Relaxed structures: V4WRu

In V4WRu, every Ru atom was replaced by Fe or Os. Each began in the structure of V4WRu, and the atoms and the lattice relaxed within its symmetry.

V4WRu (Cmmm), relaxed in BEEF-vdW (VASP):
{"group": "Cmmm", "cell": {"a": 4.274, "b": 9.098, "c": 4.275}, "sites": [["Ru", "2c", 0, 0.5, 0.5], ["V", "4i", 0, 0.3311, 0], ["V", "4j", 0, 0.1674, 0.5], ["W", "2a", 0, 0, 0]]}

V4WFe (Cmmm), relaxed in PBEsol (our DFT code):
{"group": "Cmmm", "cell": {"a": 4.154, "b": 8.896, "c": 4.156}, "sites": [["Fe", "2c", 0, 0.5, 0.5], ["V", "4i", 0, 0.3345, 0], ["V", "4j", 0, 0.1664, 0.5], ["W", "2a", 0, 0, 0]]}

V4WFe (Cmmm), relaxed in BEEF-vdW (VASP):
{"group": "Cmmm", "cell": {"a": 4.208, "b": 9.018, "c": 4.209}, "sites": [["Fe", "2c", 0, 0.5, 0.5], ["V", "4i", 0, 0.3341, 0], ["V", "4j", 0, 0.1663, 0.5], ["W", "2a", 0, 0, 0]]}

V4WOs (Cmmm), relaxed in PBEsol (our DFT code):
{"group": "Cmmm", "cell": {"a": 4.23, "b": 8.979, "c": 4.233}, "sites": [["Os", "2c", 0, 0.5, 0.5], ["V", "4i", 0, 0.332, 0], ["V", "4j", 0, 0.1678, 0.5], ["W", "2a", 0, 0, 0]]}

V4WOs (Cmmm), relaxed in BEEF-vdW (VASP):
{"group": "Cmmm", "cell": {"a": 4.279, "b": 9.087, "c": 4.282}, "sites": [["Os", "2c", 0, 0.5, 0.5], ["V", "4i", 0, 0.3318, 0], ["V", "4j", 0, 0.1677, 0.5], ["W", "2a", 0, 0, 0]]}

V4WOs (Cmmm), relaxed in HSE06 (our DFT code):
{"group": "Cmmm", "cell": {"a": 4.233, "b": 9.015, "c": 4.231}, "sites": [["Os", "2c", 0, 0.5, 0.5], ["V", "4i", 0, 0.3323, 0], ["V", "4j", 0, 0.1668, 0.5], ["W", "2a", 0, 0, 0]]}
